Computed properties of Hf4CN2 (I-4m2)

The starting structure is that of Hf4N3 (I4/mmm), with 1/3 of the N replaced by C in one ordered arrangement.

Method
We optimised the atoms and lattice with plane-wave PBEsol in Quantum ESPRESSO, keeping the symmetry. For comparison we relaxed it with the machine-learned potential PET-OMAD-S.

Computing times, on virtual CPUs of a shared server
Method | k-points | One run
PBEsol (Quantum ESPRESSO) | 12×12×12 | 2 min on 8 CPUs
PET-OMAD-S | n/a | under 1 s on 1 CPU
One run is the wall time to compute the 7-atom cell from scratch, at fixed geometry with those k-points, plus any analysis of its bands, orbitals and charges, which differs between methods.

The density of states is a broadened average over interpolated bands, and can be 20% or more from the value at the Fermi level itself. The formation energy's elemental references include diamond-cubic C.

Structure
The crystal is tetragonal (I-4m2). Its primitive cell in fractional coordinates:
a, b, c = 5.567, 5.567, 5.567 Å; α, β, γ = 132.1°, 132.1°, 70.08°
C 0.25 0.75 0.5
N 0.75 0.25 0.5
N 0.5 0.5 0
Hf 0.2616 0.2616 0
Hf 0.5 0 0.5
Hf 0 0.5 0.5
Hf 0.7384 0.7384 0

Properties
Method | Formation energy (eV/atom) | Volume per atom (Å³) | Bulk modulus (GPa) | Density of states at E_F (states/eV per atom)
PBEsol | −1.417 | 13.30 | n/a | 0.56
PET-OMAD-S | −1.448 | 13.29 | 212 | n/a

It has no band gap in PBEsol, and the states at the Fermi level are mainly Hf d.

Stability
At 0 K, PET-OMAD-S finds no imaginary vibration in a supercell of 56 atoms.